Tetragonal SrCrO4 from first principles

The starting structure is a calculated one from the Open Quantum Materials Database.

We optimised the atoms and lattice with plane-wave HSE06 in our DFT code, keeping the symmetry. For comparison we relaxed it with r2SCAN (our DFT code) and the machine-learned potential MACE-MPA-0.

Computing times, on virtual CPUs of a shared AMD EPYC server
Method | k-points | One run
HSE06 (our DFT code) | 5×5×5 | 79 s on 2 CPUs
r2SCAN (our DFT code) | 5×5×5 | 30 s on 1 CPU
MS1 (VASP) | 5×5×5 | not given
r2SCAN+rVV10 (our DFT code) | 5×5×5 | 33 s on 2 CPUs
MACE-MPA-0 | n/a | under 1 s on 1 CPU
One run is the wall time to compute the 12-atom cell from scratch, at fixed geometry with those k-points, plus any analysis of its bands, orbitals and charges, which differs between methods.

The properties listed below are for a state with no moment on Cr.

The crystal is tetragonal (I41/a). Its primitive cell in POSCAR format:
SrCrO4
1.0
-5.195 0 0
0 -5.195 0
-2.5975 -2.5975 6.1967
O Cr Sr
8 2 2
Direct
0.0722 0.9148 0.6467
0.6778 0.3352 0.8533
0.1886 0.3222 0.1467
0.5614 0.9278 0.3533
0.2811 0.4386 0.6467
0.4689 0.8114 0.8533
0.6648 0.5311 0.1467
0.0852 0.7189 0.3533
0.25 0.75 0.5
0.5 0.5 0
0.75 0.25 0.5
0 0 0

Sr has 8 O at 2.63 Å; Cr has 4 O at 1.63 Å.

At 0 K, PBEsol in our DFT code finds no imaginary vibration at the zone centre.

Property | Method and value
Band gap (eV) | HSE06 gives 4.00, r2SCAN gives 2.72
Formation energy (eV/atom) | HSE06 gives −2.194, r2SCAN gives −2.541
Volume per atom (Å³) | HSE06 gives 13.94, r2SCAN gives 13.83, MACE-MPA-0 gives 14.41
Bulk modulus (GPa) | MACE-MPA-0 gives 66
Harmonic-mean electron mass (m_e) | r2SCAN gives 2.152
Harmonic-mean hole mass (m_e) | r2SCAN gives 2.98

In HSE06 the gap is indirect.

A sample of this composition has been made, with a cell that fits P21/c (Gleissner et al., 2016).